Relaxed structures: Sc2TiO5

In Sc2TiO5, one Sc atom in 12 (site 1 of 2) was replaced by Ca, Mn or Hf. All runs used one cell of 48 atoms, in which the atoms and the lattice relaxed.

Sc2TiO5 (Cmc21), relaxed in r2SCAN:
{"group": "Cmc2_1", "cell": {"a": 3.844, "b": 10.141, "c": 10.243}, "sites": [["O", "4a", 0, 0.0371, 0.3177], ["O", "4a", 0, 0.0539, 0.0451], ["O", "4a", 0, 0.2289, 0.6951], ["O", "4a", 0, 0.3008, 0.0043], ["O", "4a", 0, 0.3148, 0.3669], ["Sc", "4a", 0, 0.1372, 0.5001], ["Sc", "4a", 0, 0.1942, 0.1872], ["Ti", "4a", 0, 0.1331, 0.8775]]}

Sc2TiO5 (Cmc21), relaxed in r2SCAN+rVV10:
{"group": "Cmc2_1", "cell": {"a": 3.837, "b": 10.121, "c": 10.216}, "sites": [["O", "4a", 0, 0.0373, 0.3175], ["O", "4a", 0, 0.0539, 0.0454], ["O", "4a", 0, 0.2288, 0.6951], ["O", "4a", 0, 0.3009, 0.004], ["O", "4a", 0, 0.3151, 0.367], ["Sc", "4a", 0, 0.1372, 0.5001], ["Sc", "4a", 0, 0.1943, 0.1873], ["Ti", "4a", 0, 0.1332, 0.8774]]}

Ca substituting for Sc (site 1 of 2) in Sc2TiO5 (Cmc21), 1 in 12, spin-polarized, relaxed in r2SCAN:
48
Lattice="5.7966 -5.0804 0.0165 -5.7966 -5.0804 0.0165 0 0.0328 -10.3191" pbc="T T T"
Sc -0.028 -8.692 -10.276
Sc -1.904 -3.612 -10.293
Ti -1.957 -6.404 -9.058
Ti 0.025 -1.324 -9.074
O -1.934 -1.863 -8.859
O 1.932 -1.799 -8.9
O 0.002 -6.944 -8.843
Ti 1.932 -6.442 -8.789
O -0.021 -9.742 -8.425
O -1.912 -4.661 -8.442
O 1.932 -4.749 -8.321
O 0.017 -2.309 -7.153
Sc -0.047 -8.191 -7.054
O 1.932 -7.452 -7.097
O -1.95 -7.389 -7.137
Sc -1.885 -3.11 -7.07
Sc 1.932 -3.075 -7.067
O -0.036 -9.607 -5.599
O -1.896 -4.527 -5.616
O 1.932 -4.51 -5.59
O 0.002 -7.085 -5.187
O -1.934 -2.004 -5.204
O 1.932 -2.003 -5.192
Sc -0.006 -1.38 -5.161
Sc -1.927 -6.461 -5.145
Sc 1.932 -6.453 -5.134
Ti -0.031 -8.794 -3.885
Ti -1.902 -3.714 -3.901
Ti 1.932 -3.669 -3.886
O -1.927 -8.257 -3.78
O 1.932 -8.279 -3.814
O -0.005 -3.176 -3.797
O -1.901 -5.433 -3.278
O -0.031 -0.353 -3.295
O 1.932 -5.424 -3.228
Sc 1.932 -7.103 -2.054
O 1.932 -2.635 -2.132
O 0.003 -7.835 -2.031
O -1.936 -2.755 -2.048
Sc -1.924 -7.003 -1.919
Sc -0.008 -1.923 -1.935
O -1.945 -5.578 -0.452
O 0.012 -0.497 -0.469
O 1.932 -6 -0.347
Ca 1.932 -3.8 -0.092
O -0.066 -2.952 -0.06
O 1.932 -8.107 -0.04
O -1.866 -8.033 -0.044

Ca substituting for Sc (site 1 of 2) in Sc2TiO5 (Cmc21), 1 in 12, spin-polarized, relaxed in PBEsol:
48
Lattice="5.7766 -5.0628 0.0167 -5.7766 -5.0628 0.0167 0 0.0333 -10.2641" pbc="T T T"
Sc -0.025 -8.664 -10.218
Sc -1.901 -3.601 -10.235
Ti -1.948 -6.384 -9.011
Ti 0.022 -1.321 -9.028
O 1.926 -1.798 -8.855
O 0 -6.919 -8.797
Ti 1.926 -6.418 -8.751
O -1.925 -1.856 -8.814
O -0.022 -9.706 -8.378
O -1.904 -4.643 -8.394
O 1.926 -4.729 -8.272
O -1.943 -7.355 -7.096
O 1.926 -7.426 -7.056
O 0.017 -2.292 -7.112
Sc -0.046 -8.153 -7.016
Sc -1.88 -3.09 -7.033
Sc 1.926 -3.054 -7.028
O -0.037 -9.577 -5.575
O -1.888 -4.514 -5.592
O 1.926 -4.497 -5.566
O 0.002 -7.062 -5.16
O -1.928 -1.999 -5.177
O 1.926 -1.997 -5.165
Sc -1.919 -6.438 -5.112
Sc 1.926 -6.43 -5.104
Sc -0.006 -1.375 -5.129
Ti -0.027 -8.762 -3.866
Ti -1.898 -3.699 -3.883
Ti 1.926 -3.654 -3.866
O 1.926 -8.251 -3.795
O -1.92 -8.226 -3.759
O -0.005 -3.164 -3.775
O -1.897 -5.417 -3.258
O -0.029 -0.354 -3.274
O 1.926 -5.408 -3.212
O 1.926 -2.631 -2.115
O 0.005 -7.813 -2.016
Sc 1.926 -7.08 -2.037
O -1.93 -2.75 -2.033
Sc -1.916 -6.989 -1.91
Sc -0.01 -1.926 -1.927
O -1.94 -5.558 -0.456
O 0.015 -0.495 -0.472
O 1.926 -5.967 -0.347
Ca 1.926 -3.783 -0.082
O -0.066 -2.943 -0.063
O 1.926 -8.08 -0.037
O -1.86 -8.006 -0.046

Ca substituting for Sc (site 1 of 2) in Sc2TiO5 (Cmc21), 1 in 12, spin-polarized, relaxed in r2SCAN+rVV10:
48
Lattice="5.7849 -5.0706 0.0166 -5.7849 -5.0706 0.0166 0 0.0331 -10.2916" pbc="T T T"
Sc -1.901 -3.605 -10.266
Sc -0.027 -8.676 -10.25
Ti -1.953 -6.393 -9.032
Ti 0.025 -1.323 -9.048
O 1.928 -1.794 -8.878
O 0.002 -6.925 -8.82
Ti 1.928 -6.428 -8.765
O -1.93 -1.855 -8.837
O -0.018 -9.72 -8.401
O -1.91 -4.65 -8.417
O 1.928 -4.735 -8.299
O -1.945 -7.371 -7.119
O 1.928 -7.438 -7.075
Sc -1.882 -3.103 -7.052
Sc 1.928 -3.067 -7.051
O 0.017 -2.301 -7.135
Sc -0.046 -8.174 -7.035
O -0.037 -9.589 -5.588
O -1.891 -4.519 -5.604
O 1.928 -4.502 -5.579
O 0.002 -7.07 -5.169
O -1.93 -2 -5.186
O 1.928 -1.997 -5.176
Sc -1.923 -6.447 -5.131
Sc 1.928 -6.439 -5.12
Sc -0.005 -1.377 -5.147
Ti -0.03 -8.776 -3.873
Ti -1.898 -3.706 -3.89
Ti 1.928 -3.66 -3.875
O 1.928 -8.267 -3.805
O -1.923 -8.243 -3.771
O -0.005 -3.173 -3.787
O -1.897 -5.425 -3.268
O -0.031 -0.354 -3.284
O 1.928 -5.413 -3.216
O 1.928 -2.628 -2.126
O 0.003 -7.823 -2.024
Sc 1.928 -7.091 -2.048
O -1.932 -2.752 -2.04
Sc -1.92 -6.99 -1.913
Sc -0.008 -1.92 -1.93
O -1.939 -5.567 -0.454
O 0.011 -0.496 -0.471
O 1.928 -5.987 -0.348
Ca 1.928 -3.796 -0.095
O -0.064 -2.949 -0.057
O 1.928 -8.092 -0.036
O -1.864 -8.019 -0.04

Mn substituting for Sc (site 1 of 2) in Sc2TiO5 (Cmc21), 1 in 12, spin-polarized, relaxed in r2SCAN:
48
Lattice="5.7534 -5.031 0.0065 -5.7534 -5.031 0.0065 0 0.0132 -10.2764" pbc="T T T"
Mn 1.918 -3.57 -10.154
Ti -1.903 -6.383 -9.012
Ti 1.918 -6.338 -9.004
O 1.918 -1.953 -8.99
Ti -0.015 -1.352 -9.019
O -0.021 -6.898 -8.924
O -1.896 -1.867 -8.931
O 0.035 -9.696 -8.399
O -1.953 -4.665 -8.406
O 1.918 -4.692 -8.303
O 1.918 -7.331 -7.157
O 0.007 -2.292 -7.152
Sc 0.004 -8.105 -7.053
O -1.925 -7.323 -7.145
Sc -1.922 -3.074 -7.059
Sc 1.918 -3.085 -7.037
O 0.026 -9.508 -5.587
O -1.944 -4.477 -5.593
O 1.918 -4.473 -5.587
O 0.004 -7.018 -5.192
O -1.922 -1.987 -5.198
O 1.918 -1.987 -5.178
Sc -1.915 -6.405 -5.126
Sc 1.918 -6.392 -5.127
Sc -0.003 -1.374 -5.132
Ti 0.013 -8.708 -3.863
Ti -1.93 -3.677 -3.87
Ti 1.918 -3.655 -3.853
O -1.894 -8.193 -3.771
O -0.024 -3.162 -3.778
O 1.918 -8.163 -3.735
O -1.914 -5.396 -3.255
O 1.918 -5.384 -3.258
O -0.004 -0.365 -3.262
O 1.918 -2.664 -2.111
O 0.003 -7.74 -1.972
O -1.921 -2.709 -1.979
Sc -1.936 -7.002 -1.923
Sc 1.918 -6.903 -1.885
Sc 0.019 -1.971 -1.929
O -1.928 -5.608 -0.452
O 0.01 -0.577 -0.458
O 1.918 -5.418 -0.422
Sc -0.006 -8.695 -0.01
O -1.978 -8.164 -0.038
O 1.918 -8.002 -0.046
Sc -1.911 -3.664 -0.016
O 0.06 -3.133 -0.044

Mn substituting for Sc (site 1 of 2) in Sc2TiO5 (Cmc21), 1 in 12, spin-polarized, relaxed in PBEsol:
48
Lattice="5.7358 -5.0107 0.0066 -5.7358 -5.0107 0.0066 0 0.0134 -10.2249" pbc="T T T"
Mn 1.912 -3.567 -10.079
Ti -1.897 -6.36 -8.971
Ti 1.912 -6.319 -8.958
Ti -0.015 -1.349 -8.978
O -0.02 -6.87 -8.878
O -1.892 -1.859 -8.885
O 1.912 -1.948 -8.947
O 0.037 -9.654 -8.355
O -1.949 -4.643 -8.362
O 1.912 -4.666 -8.265
O -1.919 -7.288 -7.106
O 1.912 -7.295 -7.118
O 0.007 -2.277 -7.113
Sc 0.003 -8.064 -7.017
Sc -1.915 -3.053 -7.024
Sc 1.912 -3.061 -7.001
O 0.027 -9.473 -5.564
O -1.939 -4.462 -5.571
O 1.912 -4.459 -5.57
O 0.005 -6.992 -5.167
O -1.917 -1.981 -5.174
O 1.912 -1.98 -5.154
Sc -1.908 -6.38 -5.094
Sc 1.912 -6.366 -5.096
Sc -0.004 -1.369 -5.101
Ti -1.925 -3.661 -3.853
Ti 0.013 -8.672 -3.846
O -1.886 -8.161 -3.754
Ti 1.912 -3.636 -3.839
O -0.026 -3.151 -3.76
O 1.912 -8.128 -3.713
O -1.908 -5.379 -3.235
O 1.912 -5.365 -3.241
O -0.004 -0.368 -3.242
O 1.912 -2.655 -2.11
O 0.003 -7.713 -1.958
O -1.915 -2.702 -1.965
Sc -1.932 -6.984 -1.912
Sc 1.912 -6.881 -1.877
Sc 0.02 -1.974 -1.918
O -1.919 -5.581 -0.456
O 0.007 -0.571 -0.463
O 1.912 -5.384 -0.424
Sc -0.007 -8.659 -0.005
O -1.974 -8.13 -0.035
O 1.912 -7.963 -0.045
Sc -1.904 -3.648 -0.012
O 0.062 -3.119 -0.042

Mn substituting for Sc (site 1 of 2) in Sc2TiO5 (Cmc21), 1 in 12, spin-polarized, relaxed in r2SCAN+rVV10:
48
Lattice="5.7431 -5.0207 0.0061 -5.7431 -5.0207 0.0061 0 0.0123 -10.2475" pbc="T T T"
Mn 1.914 -3.561 -10.132
Ti -1.901 -6.372 -8.986
Ti 1.914 -6.325 -8.98
O 1.914 -1.945 -8.966
Ti -0.014 -1.351 -8.992
O -0.02 -6.881 -8.901
O -1.894 -1.86 -8.907
O 0.037 -9.675 -8.374
O -1.952 -4.654 -8.38
O 1.914 -4.679 -8.281
O -1.921 -7.307 -7.125
O 1.914 -7.314 -7.136
O 0.007 -2.286 -7.131
Sc 0.004 -8.087 -7.034
Sc -1.919 -3.067 -7.041
Sc 1.914 -3.076 -7.02
O 0.026 -9.489 -5.575
O -1.94 -4.468 -5.581
O 1.914 -4.465 -5.575
O 0.004 -7.004 -5.174
O -1.918 -1.983 -5.18
O 1.914 -1.982 -5.161
Sc -1.912 -6.392 -5.112
Sc 1.914 -6.379 -5.115
Sc -0.003 -1.371 -5.118
Ti 0.013 -8.689 -3.852
Ti -1.927 -3.668 -3.858
O -1.892 -8.181 -3.762
Ti 1.914 -3.648 -3.843
O -0.023 -3.16 -3.768
O 1.914 -8.151 -3.726
O -1.911 -5.388 -3.243
O 1.914 -5.376 -3.249
O -0.003 -0.367 -3.249
O 1.914 -2.666 -2.096
O 0.003 -7.725 -1.968
O -1.917 -2.705 -1.974
Sc -1.933 -6.99 -1.918
Sc 1.914 -6.89 -1.88
Sc 0.018 -1.97 -1.924
O -1.925 -5.596 -0.454
O 0.011 -0.576 -0.46
O 1.914 -5.405 -0.427
Sc -0.005 -8.679 -0.01
O -1.974 -8.151 -0.034
O 1.914 -7.988 -0.044
Sc -1.909 -3.658 -0.017
O 0.059 -3.13 -0.04

Hf substituting for Sc (site 1 of 2) in Sc2TiO5 (Cmc21), 1 in 12, spin-polarized, relaxed in r2SCAN:
48
Lattice="5.784 -5.073 0.0087 -5.784 -5.073 0.0087 0 0.0176 -10.2733" pbc="T T T"
Ti 1.928 -6.468 -8.955
Ti -1.896 -6.404 -8.974
Ti -0.032 -1.331 -8.983
O -0.041 -6.961 -8.89
O -1.887 -1.888 -8.899
O 1.928 -1.913 -8.918
O -0.013 -9.739 -8.385
O -1.915 -4.666 -8.394
O 1.928 -4.635 -8.428
O -1.938 -7.377 -7.103
O 1.928 -7.411 -7.104
O 0.01 -2.304 -7.112
Sc -0.014 -8.164 -7.041
Sc -1.914 -3.091 -7.05
Sc 1.928 -3.081 -7.049
O -0.012 -9.587 -5.579
O -1.916 -4.514 -5.588
O 1.928 -4.522 -5.601
O -0.003 -7.083 -5.156
O -1.925 -2.01 -5.165
O 1.928 -2.011 -5.162
Sc -1.929 -6.454 -5.121
Sc 1.928 -6.469 -5.125
Sc 0.001 -1.381 -5.129
Ti -0.002 -8.776 -3.866
Ti -1.926 -3.703 -3.875
Ti 1.928 -3.717 -3.898
O -1.936 -8.254 -3.751
O 1.928 -8.259 -3.76
O 0.008 -3.181 -3.76
O -1.929 -5.432 -3.255
O 1.928 -5.439 -3.271
O 0.001 -0.359 -3.264
O 0.001 -7.806 -1.996
O -1.929 -2.733 -2.004
O 1.928 -2.746 -1.967
Sc -1.912 -7.014 -1.922
Sc 1.928 -7.029 -1.918
Sc -0.016 -1.941 -1.931
O -1.938 -5.626 -0.452
O 1.928 -5.583 -0.514
O 0.01 -0.553 -0.461
O -1.931 -8.164 -0.068
O 0.003 -3.091 -0.077
Sc 0.013 -8.765 0.008
O 1.928 -8.116 -0.035
Sc -1.941 -3.692 0
Hf 1.928 -3.692 0

Hf substituting for Sc (site 1 of 2) in Sc2TiO5 (Cmc21), 1 in 12, spin-polarized, relaxed in PBEsol (doubtful):
48
Lattice="5.7636 -5.0522 0.0006 -5.7636 -5.0522 0.0006 0 0.0012 -10.221" pbc="T T T"
O -0.013 -6.933 -8.861
Ti 1.921 -6.461 -8.932
Ti -1.896 -6.391 -8.939
O -1.908 -1.881 -8.862
O 1.921 -1.917 -8.877
Ti -0.026 -1.339 -8.94
O -0.005 -9.713 -8.357
O -1.916 -4.661 -8.357
O 1.921 -4.655 -8.382
O -1.927 -7.359 -7.091
O 1.921 -7.365 -7.102
O 0.006 -2.307 -7.092
Sc -0.011 -8.135 -7.013
Sc -1.91 -3.082 -7.014
Sc 1.921 -3.077 -7.008
O -0.005 -9.562 -5.581
O -1.916 -4.51 -5.581
O 1.921 -4.517 -5.588
O -0.001 -7.062 -5.157
O -1.92 -2.01 -5.158
O 1.921 -2.012 -5.158
Sc -1.921 -6.432 -5.1
Sc 1.921 -6.443 -5.097
Sc 0 -1.38 -5.101
Ti -0.003 -8.74 -3.863
Ti -1.918 -3.688 -3.863
Ti 1.921 -3.699 -3.882
O -1.929 -8.22 -3.742
O 1.921 -8.225 -3.748
O 0.008 -3.168 -3.743
O 1.921 -5.433 -3.255
O -0.003 -0.377 -3.25
O -1.918 -5.429 -3.25
O 0.002 -7.784 -1.982
O -1.923 -2.732 -1.983
Sc -1.902 -6.996 -1.93
Sc 1.921 -7.016 -1.931
O 1.921 -2.746 -1.945
Sc -0.019 -1.944 -1.931
O -1.929 -5.602 -0.463
O 1.921 -5.575 -0.499
O 0.008 -0.549 -0.464
O -1.92 -8.126 -0.061
O -0.001 -3.074 -0.062
Sc 0.014 -8.73 -0.004
O 1.921 -8.074 -0.036
Sc -1.935 -3.678 -0.005
Hf 1.921 -3.672 0

Hf substituting for Sc (site 1 of 2) in Sc2TiO5 (Cmc21), 1 in 12, spin-polarized, relaxed in r2SCAN+rVV10:
48
Lattice="5.7731 -5.0631 0.0087 -5.7731 -5.0631 0.0087 0 0.0175 -10.2464" pbc="T T T"
Ti -0.031 -1.329 -8.959
O -0.04 -6.944 -8.869
Ti 1.924 -6.456 -8.931
Ti -1.894 -6.392 -8.95
O -1.885 -1.881 -8.877
O 1.924 -1.905 -8.895
O -0.013 -9.718 -8.362
O -1.911 -4.655 -8.37
O 1.924 -4.626 -8.403
O -1.935 -7.361 -7.084
O 1.924 -7.396 -7.083
O 0.01 -2.298 -7.093
Sc -0.014 -8.147 -7.024
Sc -1.911 -3.084 -7.032
Sc 1.924 -3.074 -7.03
O -0.013 -9.569 -5.568
O -1.912 -4.506 -5.577
O 1.924 -4.513 -5.589
O -0.004 -7.068 -5.139
Sc 1.924 -6.455 -5.112
Sc -1.926 -6.44 -5.108
O -1.921 -2.005 -5.148
O 1.924 -2.006 -5.145
Sc 0.001 -1.377 -5.116
Ti -0.003 -8.758 -3.856
Ti -1.922 -3.695 -3.864
Ti 1.924 -3.709 -3.886
O 1.924 -8.246 -3.751
O 0.008 -3.179 -3.751
O -1.932 -8.242 -3.742
O 1.924 -5.43 -3.26
O 0.001 -0.36 -3.254
O -1.925 -5.423 -3.245
O 0.001 -7.793 -1.991
O -1.925 -2.73 -1.999
O 1.924 -2.742 -1.963
Sc -1.909 -7.002 -1.918
Sc 1.924 -7.018 -1.914
Sc -0.016 -1.938 -1.927
O -1.935 -5.615 -0.454
O 1.924 -5.574 -0.514
O 0.011 -0.551 -0.463
O -1.927 -8.148 -0.065
O 0.003 -3.085 -0.074
Sc 0.014 -8.748 0.008
O 1.924 -8.101 -0.034
Sc -1.938 -3.685 -0.001
Hf 1.924 -3.686 0
